W2NbCrN4 (P3m1)

This crystal was built from W2MoCrN4 (P3m1; itself made from MoN by substitution) by replacing Mo by Nb.

r2SCAN: meta-GGA DFT (our DFT code), gave the structure
PBEsol: plane-wave DFT (our DFT code), relaxed for itself
PET-OMat-S: machine-learned potential, relaxed for itself

Computing times, on virtual CPUs of a shared Intel Xeon (Granite Rapids) server
Method | k-points | One run
r2SCAN (our DFT code) | 13×13×2 | 2.7 min on 2 CPUs
r2SCAN (VASP) | 13×13×2 | not given
PBEsol (our DFT code) | 13×13×2 | 2 min on 2 CPUs
r2SCAN+rVV10 (VASP) | 13×13×2 | not given
PET-OMat-S | n/a | under 1 s on 1 CPU
One run is the wall time to compute the 16-atom cell from scratch, at fixed geometry with those k-points, plus any analysis of its bands, orbitals and charges, which differs between methods.

The properties listed below are for a state with no moment on Cr. The density of states is a broadened average over interpolated bands, and can be 20% or more from the value at the Fermi level itself.

The crystal is trigonal (P3m1). Its primitive cell in extended XYZ format, in Å:
16
Lattice="2.8403 0 0 -1.4201 2.4597 0 0 0 22.4551" pbc="T T T"
N 0 1.64 4.343
N 1.42 0.82 7.242
N 1.42 0.82 9.77
N 0 1.64 1.439
N 0 1.64 15.47
N 1.42 0.82 18.077
N 1.42 0.82 20.769
N 0 1.64 12.745
Cr 0 0 8.481
Cr 0 0 16.763
Nb 0 0 2.871
Nb 0 0 22.391
W 0 0 5.779
W 0 0 14.109
W 0 0 19.433
W 0 0 11.186

Property | r2SCAN | PBEsol | PET-OMat-S
Formation energy (eV/atom) | −0.561 | −0.675 | −0.548
Volume per atom (Å³) | 9.80 | 9.65 | 10.08
Bulk modulus (GPa) | n/a | n/a | 305
Density of states within 0.4 eV of E_F (states/eV per atom) | 0.47 | 0.47 | n/a

It has no band gap in r2SCAN, and the states at the Fermi level are mainly Cr d and W d.

At 0 K, PET-OMat-S finds no imaginary vibration in a supercell of 64 atoms.